Relaxed structures: ScInN2

One point defect at a time was put into ScInN2: N vacancy (next to 1 In and 5 Sc); Sc vacancy. The perfect cell has 32 atoms. Its lattice was held, and the atoms relaxed.

ScInN2 (P4/nmm), relaxed in PBEsol (VASP):
{"group": "P4/nmm", "origin": 2, "cell": {"a": 3.228, "c": 9.139}, "sites": [["In", "2c", 0.25, 0.25, 0.128], ["N", "2c", 0.25, 0.25, 0.3834], ["N", "2c", 0.25, 0.25, 0.8719], ["Sc", "2c", 0.25, 0.25, 0.6218]]}

A neutral N vacancy (next to 1 In and 5 Sc) in ScInN2 (P4/nmm), 32-atom cell, spin-polarized, relaxed in PBEsol (VASP):
{"group": "I4mm", "cell": {"a": 6.456, "c": 18.277}, "sites": [["In", "2a", 0, 0, 0.0794], ["In", "2a", 0, 0, 0.5613], ["In", "4b", 0, 0.5, 0.0636], ["In", "8c", 0.2471, 0.2471, 0.9364], ["N", "2a", 0, 0, 0.4341], ["N", "2a", 0, 0, 0.6919], ["N", "2a", 0, 0, 0.935], ["N", "4b", 0, 0.5, 0.1904], ["N", "4b", 0, 0.5, 0.4355], ["N", "8c", 0.2474, 0.2474, 0.3065], ["N", "8c", 0.2479, 0.2479, 0.5635], ["Sc", "2a", 0, 0, 0.3181], ["Sc", "2a", 0, 0, 0.8132], ["Sc", "4b", 0, 0.5, 0.3084], ["Sc", "8c", 0.2389, 0.2389, 0.6883]]}

A neutral Sc vacancy in ScInN2 (P4/nmm), 32-atom cell, spin-polarized, relaxed in PBEsol (VASP):
{"group": "I4mm", "cell": {"a": 6.456, "c": 18.277}, "sites": [["In", "2a", 0, 0, 0.0613], ["In", "2a", 0, 0, 0.5677], ["In", "4b", 0, 0.5, 0.0641], ["In", "8c", 0.245, 0.245, 0.4319], ["N", "2a", 0, 0, 0.1833], ["N", "2a", 0, 0, 0.4474], ["N", "2a", 0, 0, 0.6901], ["N", "2a", 0, 0, 0.9382], ["N", "4b", 0, 0.5, 0.1922], ["N", "4b", 0, 0.5, 0.4358], ["N", "8c", 0.2361, 0.2361, 0.8084], ["N", "8c", 0.2492, 0.2492, 0.0633], ["Sc", "2a", 0, 0, 0.8107], ["Sc", "4b", 0, 0.5, 0.3113], ["Sc", "8c", 0.2451, 0.2451, 0.1924]]}
